Crystal record: ScAuZn (Cmcm)

This crystal was modelled from ScPdZn (Cmcm) by replacing Pd by Au.

How was it computed?
We optimised the atoms and lattice with plane-wave PBEsol, keeping the symmetry. For comparison we relaxed it with the machine-learned potential PET-OMat-S.

Computing times, on virtual CPUs of a shared Intel Xeon (Granite Rapids) server
Method | k-points | One run
PBEsol | 9×9×7 | 86 s on 1 CPU
r2SCAN+rVV10 | 9×9×7 | 2 min on 1 CPU
PET-OMat-S | n/a | under 1 s on 1 CPU
One run is the wall time to compute the 6-atom cell from scratch, at fixed geometry with those k-points, plus any analysis of its bands, orbitals and charges, which differs between methods.

The density of states is a broadened average over interpolated bands, and can be 20% or more from the value at the Fermi level itself.

Where are the atoms?
The crystal is orthorhombic, Cmcm (No. 63), with a = 4.382 Å, b = 9.032 Å, c = 5.323 Å. Its sites are Sc 4c (0, 0.700, 1/4); Zn 4a (0, 0, 0); Au 4c (0, 0.391, 1/4).

What does the calculation predict?
Property | PBEsol | PET-OMat-S
Formation energy (eV/atom) | −0.642 | −0.625
Volume per atom (Å³) | 17.56 | 18.49
Bulk modulus (GPa) | 112 | 96
Density of states at E_F (states/eV per atom) | 0.41 | n/a
Shear modulus (GPa) | 40 | 34
Debye temperature from elasticity (K) | 262 | 244
Highest phonon at Γ (cm⁻¹) | 227 | 204

It has no band gap in PBEsol.

What is known of its stability?
At 0 K, PBEsol finds no imaginary vibration at the zone centre.